Relaxed structures: AgCuZnSiTe4

In AgCuZnSiTe4, one Si atom in 4 was replaced by B, Ga or Ge. All runs used one cell of 32 atoms, in which the atoms and the lattice relaxed.

AgCuZnSiTe4 (I-4), relaxed in SG4 (VASP):
{"group": "I-4", "cell": {"a": 6.033, "c": 12.036}, "sites": [["Ag", "2a", 0, 0, 0], ["Cu", "2b", 0, 0, 0.5], ["Si", "2c", 0, 0.5, 0.25], ["Te", "8g", 0.2288, 0.7538, 0.3747], ["Zn", "2d", 0, 0.5, 0.75]]}

B substituting for Si in AgCuZnSiTe4 (I-4), 1 in 4, relaxed in r2SCAN (VASP):
{"group": "I-4", "cell": {"a": 8.48, "c": 24.475}, "sites": [["Ag", "8g", 0.2403, 0.75, 0.6221], ["B", "2b", 0, 0, 0.5], ["Cu", "8g", 0.2414, 0.2453, 0.6227], ["Si", "2a", 0, 0, 0], ["Si", "2c", 0, 0.5, 0.25], ["Si", "2d", 0, 0.5, 0.75], ["Te", "8g", 0.0106, 0.7429, 0.3116], ["Te", "8g", 0.0129, 0.2408, 0.0621], ["Te", "8g", 0.0132, 0.2226, 0.5553], ["Te", "8g", 0.0142, 0.7387, 0.8134], ["Zn", "4e", 0, 0, 0.248], ["Zn", "4f", 0, 0.5, 0.5014]]}

B substituting for Si in AgCuZnSiTe4 (I-4), 1 in 4, relaxed in PBEsol (VASP):
{"group": "I-4", "cell": {"a": 8.428, "c": 24.161}, "sites": [["Ag", "8g", 0.2407, 0.7496, 0.6225], ["B", "2b", 0, 0, 0.5], ["Cu", "8g", 0.2414, 0.2447, 0.6223], ["Si", "2a", 0, 0, 0], ["Si", "2c", 0, 0.5, 0.25], ["Si", "2d", 0, 0.5, 0.75], ["Te", "8g", 0.0103, 0.7446, 0.3124], ["Te", "8g", 0.012, 0.2226, 0.5556], ["Te", "8g", 0.012, 0.2426, 0.0629], ["Te", "8g", 0.0148, 0.7399, 0.8144], ["Zn", "4e", 0, 0, 0.2478], ["Zn", "4f", 0, 0.5, 0.5014]]}

B substituting for Si in AgCuZnSiTe4 (I-4), 1 in 4, relaxed in SG4 (VASP):
{"group": "I-4", "cell": {"a": 8.408, "c": 24.147}, "sites": [["Ag", "8g", 0.24, 0.7491, 0.6224], ["B", "2b", 0, 0, 0.5], ["Cu", "8g", 0.2411, 0.2443, 0.6223], ["Si", "2a", 0, 0, 0], ["Si", "2c", 0, 0.5, 0.25], ["Si", "2d", 0, 0.5, 0.75], ["Te", "8g", 0.0099, 0.7442, 0.3123], ["Te", "8g", 0.012, 0.242, 0.0629], ["Te", "8g", 0.0124, 0.2221, 0.5553], ["Te", "8g", 0.0153, 0.7395, 0.8143], ["Zn", "4e", 0, 0, 0.2478], ["Zn", "4f", 0, 0.5, 0.5014]]}

Ga substituting for Si in AgCuZnSiTe4 (I-4), 1 in 4, relaxed in r2SCAN (VASP):
{"group": "I-4", "cell": {"a": 8.572, "c": 24.634}, "sites": [["Ag", "8g", 0.2475, 0.2489, 0.8755], ["Cu", "8g", 0.2452, 0.7508, 0.8746], ["Ga", "2b", 0, 0, 0.5], ["Si", "2a", 0, 0, 0], ["Si", "2c", 0, 0.5, 0.25], ["Si", "2d", 0, 0.5, 0.75], ["Te", "8g", 0.0114, 0.7443, 0.8099], ["Te", "8g", 0.0132, 0.7382, 0.313], ["Te", "8g", 0.0136, 0.2468, 0.5634], ["Te", "8g", 0.0137, 0.2418, 0.061], ["Zn", "4e", 0, 0, 0.253], ["Zn", "4f", 0, 0.5, 0.5031]]}

Ga substituting for Si in AgCuZnSiTe4 (I-4), 1 in 4, relaxed in PBEsol (VASP):
{"group": "I-4", "cell": {"a": 8.528, "c": 24.28}, "sites": [["Ag", "8g", 0.2472, 0.249, 0.8752], ["Cu", "8g", 0.2457, 0.7509, 0.8746], ["Ga", "2b", 0, 0, 0.5], ["Si", "2a", 0, 0, 0], ["Si", "2c", 0, 0.5, 0.25], ["Si", "2d", 0, 0.5, 0.75], ["Te", "8g", 0.0114, 0.7459, 0.8107], ["Te", "8g", 0.0125, 0.7397, 0.3139], ["Te", "8g", 0.0128, 0.2477, 0.5641], ["Te", "8g", 0.0129, 0.2432, 0.0619], ["Zn", "4e", 0, 0, 0.2531], ["Zn", "4f", 0, 0.5, 0.5027]]}

Ga substituting for Si in AgCuZnSiTe4 (I-4), 1 in 4, relaxed in SG4 (VASP):
{"group": "I-4", "cell": {"a": 8.51, "c": 24.252}, "sites": [["Ag", "8g", 0.2467, 0.2487, 0.8752], ["Cu", "8g", 0.2452, 0.7512, 0.8745], ["Ga", "2b", 0, 0, 0.5], ["Si", "2a", 0, 0, 0], ["Si", "2c", 0, 0.5, 0.25], ["Si", "2d", 0, 0.5, 0.75], ["Te", "8g", 0.0115, 0.7458, 0.8104], ["Te", "8g", 0.0127, 0.7389, 0.314], ["Te", "8g", 0.013, 0.2475, 0.5641], ["Te", "8g", 0.013, 0.2429, 0.0617], ["Zn", "4e", 0, 0, 0.2535], ["Zn", "4f", 0, 0.5, 0.5028]]}

Ge substituting for Si in AgCuZnSiTe4 (I-4), 1 in 4, relaxed in r2SCAN (VASP):
{"group": "I-4", "cell": {"a": 8.612, "c": 24.481}, "sites": [["Ag", "8g", 0.2476, 0.7507, 0.1252], ["Cu", "8g", 0.2483, 0.7509, 0.8744], ["Ge", "2b", 0, 0, 0.5], ["Si", "2a", 0, 0, 0], ["Si", "2c", 0, 0.5, 0.25], ["Si", "2d", 0, 0.5, 0.75], ["Te", "8g", 0.0123, 0.7415, 0.8109], ["Te", "8g", 0.0127, 0.2463, 0.5638], ["Te", "8g", 0.013, 0.7393, 0.312], ["Te", "8g", 0.0136, 0.2406, 0.0613], ["Zn", "4e", 0, 0, 0.2511], ["Zn", "4f", 0, 0.5, 0.5008]]}

Ge substituting for Si in AgCuZnSiTe4 (I-4), 1 in 4, relaxed in PBEsol (VASP):
{"group": "I-4", "cell": {"a": 8.572, "c": 24.125}, "sites": [["Ag", "8g", 0.2477, 0.7507, 0.1253], ["Cu", "8g", 0.248, 0.7512, 0.8745], ["Ge", "2b", 0, 0, 0.5], ["Si", "2a", 0, 0, 0], ["Si", "2c", 0, 0.5, 0.25], ["Si", "2d", 0, 0.5, 0.75], ["Te", "8g", 0.0118, 0.7433, 0.8116], ["Te", "8g", 0.0121, 0.2482, 0.5647], ["Te", "8g", 0.0128, 0.7407, 0.3129], ["Te", "8g", 0.0129, 0.2422, 0.0621], ["Zn", "4e", 0, 0, 0.2513], ["Zn", "4f", 0, 0.5, 0.501]]}

Ge substituting for Si in AgCuZnSiTe4 (I-4), 1 in 4, relaxed in SG4 (VASP):
{"group": "I-4", "cell": {"a": 8.557, "c": 24.083}, "sites": [["Ag", "8g", 0.2474, 0.7508, 0.1254], ["Cu", "8g", 0.248, 0.7513, 0.8745], ["Ge", "2b", 0, 0, 0.5], ["Si", "2a", 0, 0, 0], ["Si", "2c", 0, 0.5, 0.25], ["Si", "2d", 0, 0.5, 0.75], ["Te", "8g", 0.012, 0.7429, 0.8115], ["Te", "8g", 0.0121, 0.2477, 0.5647], ["Te", "8g", 0.0129, 0.7402, 0.3128], ["Te", "8g", 0.013, 0.2418, 0.062], ["Zn", "4e", 0, 0, 0.2514], ["Zn", "4f", 0, 0.5, 0.501]]}
